Tetragonal Ta5Cr4 from first principles

This crystal was built from V5Cr4 (I4/mmm) by replacing V by Ta.

Structure relaxed by r2SCAN in the program VASP. Also run on that structure: SOGGA (VASP). Relaxed separately: PBEsol (VASP) and the machine-learned potential SevenNet-0.

Computing times, on virtual CPUs of a shared Intel Xeon server
Method | k-points | One run
r2SCAN (VASP) | 11×11×11 | not given
r2SCAN (GPAW) | 11×11×11 | 15 min on 8 CPUs
PBEsol (VASP) | 11×11×11 | not given
SOGGA (VASP) | 11×11×11 | not given
SevenNet-0 | n/a | under 1 s on 1 CPU
One run is the wall time to compute the 9-atom cell from scratch, at fixed geometry with those k-points, plus any analysis of its bands, orbitals and charges, which differs between methods.

The properties listed below are for a state with no moment on Cr. SOGGA is a GGA for solids, which keeps the gradient expansion to second order. The density of states is a broadened average over interpolated bands, and can be 20% or more from the value at the Fermi level itself.

The crystal is tetragonal (I4/mmm). Its primitive cell in POSCAR format:
Ta5Cr4
1.0
0 0 -3.0927
4.6854 -4.6854 -1.5464
-4.6854 -4.6854 1.5464
Ta Cr
5 4
Direct
0 0 0
0.6815 0.3185 0.6815
0.3185 0.6815 0.3185
0 0.6815 0.6815
0 0.3185 0.3185
0.6713 0 0.3426
0.3287 0 0.6574
0.3287 0.3426 0
0.6713 0.6574 0

At 0 K, SevenNet-0 finds it unstable against strain. In r2SCAN it is unstable against its elements.

Method | Formation energy (eV/atom) | Volume per atom (Å³) | Density of states at E_F (states/eV per atom)
r2SCAN | 0.145 | 15.09 | 0.81
PBEsol | 0.032 | 14.78 | 0.86
SevenNet-0 | 0.025 | 15.50 | n/a
SOGGA | n/a | n/a | 0.88

It has no band gap in r2SCAN, and the states at the Fermi level are mainly Cr d and Ta d.